Relaxed structures: GaAl3B2N6

In GaAl3B2N6, one Al atom in 9 (site 3 of 3) was replaced by Zn, Sn or Pb. All runs used one cell of 36 atoms, in which the atoms and the lattice relaxed.

Zn substituting for Al (site 3 of 3) in GaAl3B2N6 (Cm), 1 in 9, relaxed in PBEsol (VASP):
36
Lattice="-1.8444 0 6.788 5.4582 4.3629 0.0765 -5.4582 4.3629 -0.0765" pbc="T T T"
N -2.911 4.363 0.264
N 2.446 2.907 0.415
N 2.446 5.819 0.415
N -0.185 1.507 1.025
N -0.185 7.219 1.025
N -0.123 4.363 1.074
Zn -4.523 4.363 1.444
Al 0.894 2.89 1.505
Al 0.894 5.836 1.505
Ga -1.835 1.457 1.895
Ga -1.842 4.363 1.888
Ga -1.835 7.269 1.895
N -2.008 2.915 3.142
N -2.008 5.81 3.142
N 3.447 4.363 3.218
N 1.256 2.909 3.378
N -4.169 4.363 3.388
N 1.256 5.816 3.378
B -3.426 2.938 3.83
B -3.426 5.787 3.83
B 2.016 4.363 3.889
Al -5.887 4.363 4.135
Al -0.439 2.912 4.224
Al -0.439 5.814 4.224
N -0.546 1.451 5.341
N -0.546 7.274 5.341
N -3.361 2.897 5.39
N -0.559 4.363 5.355
N -3.361 5.829 5.39
N 2.07 4.363 5.467
Al -2.34 1.445 6.004
Al -2.36 4.363 6.037
Al -2.34 7.281 6.004
B -4.759 2.927 6.204
B -4.759 5.799 6.204
B 0.677 4.363 6.298

Sn substituting for Al (site 3 of 3) in GaAl3B2N6 (Cm), 1 in 9, spin-polarized, relaxed in PBEsol (VASP):
36
Lattice="-1.8605 0 6.8829 5.46 4.4157 0.065 -5.46 4.4157 -0.065" pbc="T T T"
N -2.777 4.416 0.099
N 2.453 2.948 0.416
N 2.453 5.884 0.416
N -0.208 1.545 1.038
N -0.208 7.287 1.038
N -0.109 4.416 1.072
Al 0.893 2.955 1.512
Sn -4.434 4.416 1.497
Al 0.893 5.876 1.512
Ga -1.796 4.416 1.935
Ga -1.877 1.482 1.952
Ga -1.877 7.349 1.952
N -2.018 2.952 3.187
N 3.437 4.416 3.248
N -2.018 5.879 3.187
N 1.232 2.943 3.415
N 1.232 5.889 3.415
N -4.234 4.416 3.614
B -3.427 2.951 3.904
B 2.002 4.416 3.931
B -3.427 5.881 3.904
Al -0.463 2.954 4.296
Al -5.969 4.416 4.279
Al -0.463 5.878 4.296
N -0.575 1.488 5.426
N -3.352 2.9 5.447
N -0.578 4.416 5.43
N -3.352 5.931 5.447
N -0.575 7.343 5.426
N 2.062 4.416 5.528
Al -2.377 1.465 6.083
Al -2.409 4.416 6.124
Al -2.377 7.367 6.083
B -4.744 2.968 6.233
B -4.744 5.864 6.233
B 0.655 4.416 6.38

Pb substituting for Al (site 3 of 3) in GaAl3B2N6 (Cm), 1 in 9, spin-polarized, relaxed in PBEsol (VASP):
36
Lattice="-1.8624 0 6.8675 5.4951 4.4381 0.073 -5.4951 4.4381 -0.073" pbc="T T T"
N -2.68 4.438 0.135
N 2.452 2.95 0.411
N 2.452 5.926 0.411
N -0.288 1.653 1.005
N -0.288 7.223 1.005
N -0.068 4.438 1.077
Al 0.894 2.971 1.507
Pb -4.504 4.438 1.451
Al 0.894 5.906 1.507
Ga -1.914 1.498 1.946
Ga -1.74 4.438 1.936
Ga -1.914 7.378 1.946
N -2.036 2.979 3.172
N 3.469 4.438 3.249
N -2.036 5.897 3.172
N 1.243 2.956 3.408
N 1.243 5.92 3.408
N -4.219 4.438 3.642
B -3.435 2.99 3.9
B 2.019 4.438 3.926
B -3.435 5.886 3.9
Al -0.46 2.966 4.288
Al -5.982 4.438 4.263
Al -0.46 5.911 4.288
N -0.555 1.486 5.425
N -3.36 2.908 5.43
N -0.58 4.438 5.414
N -3.36 5.969 5.43
N -0.555 7.39 5.425
N 2.078 4.438 5.521
Al -2.383 1.475 6.051
Al -2.436 4.438 6.133
Al -2.383 7.401 6.051
B -4.746 2.952 6.232
B -4.746 5.925 6.232
B 0.657 4.438 6.359
